Relaxed structures: TiNb5

In TiNb5, every Ti atom was replaced by Zr, Hf or Ta. Each began in the structure of TiNb5, and the atoms and the lattice relaxed within its symmetry.

ZrNb5 (C2/m), relaxed in PBEsol:
{"group": "C2/m", "cell": {"a": 9.985, "b": 4.581, "c": 5.862, "beta": 125.62}, "sites": [["Nb", "2c", 0, 0, 0.5], ["Nb", "4i", 0.1591, 0.5, 0.4868], ["Nb", "4i", 0.1757, 0.5, 0.0004], ["Zr", "2a", 0, 0, 0]]}

HfNb5 (C2/m), relaxed in r2SCAN:
{"group": "C2/m", "cell": {"a": 10.056, "b": 4.651, "c": 5.902, "beta": 125.89}, "sites": [["Hf", "2a", 0, 0, 0], ["Nb", "2c", 0, 0, 0.5], ["Nb", "4i", 0.1587, 0.5, 0.4809], ["Nb", "4i", 0.1769, 0.5, 0.9994]]}

HfNb5 (C2/m), relaxed in PBEsol:
{"group": "C2/m", "cell": {"a": 9.956, "b": 4.606, "c": 5.835, "beta": 125.78}, "sites": [["Hf", "2a", 0, 0, 0], ["Nb", "2c", 0, 0, 0.5], ["Nb", "4i", 0.1587, 0.5, 0.4832], ["Nb", "4i", 0.1763, 0.5, 0.0002]]}

TaNb5 (C2/m), relaxed in r2SCAN:
{"group": "C2/m", "cell": {"a": 9.905, "b": 4.666, "c": 5.727, "beta": 125.2}, "sites": [["Nb", "2c", 0, 0, 0.5], ["Nb", "4i", 0.1642, 0.5, 0.491], ["Nb", "4i", 0.1695, 0.5, 0.9981], ["Ta", "2a", 0, 0, 0]]}

TaNb5 (C2/m), relaxed in PBEsol:
{"group": "C2/m", "cell": {"a": 9.824, "b": 4.619, "c": 5.692, "beta": 125.39}, "sites": [["Nb", "2c", 0, 0, 0.5], ["Nb", "4i", 0.1643, 0.5, 0.4922], ["Nb", "4i", 0.1692, 0.5, 0.9988], ["Ta", "2a", 0, 0, 0]]}

TaNb5 (C2/m), relaxed in HSE06:
{"group": "C2/m", "cell": {"a": 9.871, "b": 4.672, "c": 5.701, "beta": 125.18}, "sites": [["Nb", "2c", 0, 0, 0.5], ["Nb", "4i", 0.1634, 0.5, 0.8384], ["Nb", "4i", 0.1703, 0.5, 0.3442], ["Ta", "2a", 0, 0, 0]]}

HfNb5 (C2/m), held on the lattice of TiNb5, relaxed in r2SCAN:
{"group": "C2/m", "cell": {"a": 9.867, "b": 4.627, "c": 5.789, "beta": 125.84}, "sites": [["Hf", "2a", 0, 0, 0], ["Nb", "2c", 0, 0, 0.5], ["Nb", "4i", 0.1586, 0.5, 0.4818], ["Nb", "4i", 0.1761, 0.5, 0.0003]]}

HfNb5 (C2/m), held on the lattice of TiNb5, relaxed in PBEsol:
{"group": "C2/m", "cell": {"a": 9.775, "b": 4.579, "c": 5.729, "beta": 125.77}, "sites": [["Hf", "2a", 0, 0, 0], ["Nb", "2c", 0, 0, 0.5], ["Nb", "4i", 0.1587, 0.5, 0.4839], ["Nb", "4i", 0.1755, 0.5, 0.001]]}
